Relaxed structures: ZrTiN2

Biaxial strain was applied to ZrTiN2 in the (001) plane. Positive strain is tensile. The atoms and the rest of the lattice relaxed, so that the only stress is the imposed one.

ZrTiN2 (P4/mmm), -0.8% biaxial strain in the (001) plane, relaxed in PBEsol (VASP):
{"group": "P4/mmm", "cell": {"a": 3.095, "c": 4.413}, "sites": [["N", "1b", 0, 0, 0.5], ["N", "1c", 0.5, 0.5, 0], ["Ti", "1a", 0, 0, 0], ["Zr", "1d", 0.5, 0.5, 0.5]]}

ZrTiN2 (P4/mmm), -1.6% biaxial strain in the (001) plane, relaxed in PBEsol (VASP):
{"group": "P4/mmm", "cell": {"a": 3.07, "c": 4.426}, "sites": [["N", "1b", 0, 0, 0.5], ["N", "1c", 0.5, 0.5, 0], ["Ti", "1a", 0, 0, 0], ["Zr", "1d", 0.5, 0.5, 0.5]]}

ZrTiN2 (P4/mmm), -2.4% biaxial strain in the (001) plane, relaxed in PBEsol (VASP):
{"group": "P4/mmm", "cell": {"a": 3.045, "c": 4.438}, "sites": [["N", "1b", 0, 0, 0.5], ["N", "1c", 0.5, 0.5, 0], ["Ti", "1a", 0, 0, 0], ["Zr", "1d", 0.5, 0.5, 0.5]]}

ZrTiN2 (P4/mmm), -2.4% biaxial strain in the (001) plane, other dimensions held, relaxed in PBEsol (VASP):
{"group": "P4/mmm", "cell": {"a": 3.045, "c": 4.4}, "sites": [["N", "1b", 0, 0, 0.5], ["N", "1c", 0.5, 0.5, 0], ["Ti", "1a", 0, 0, 0], ["Zr", "1d", 0.5, 0.5, 0.5]]}
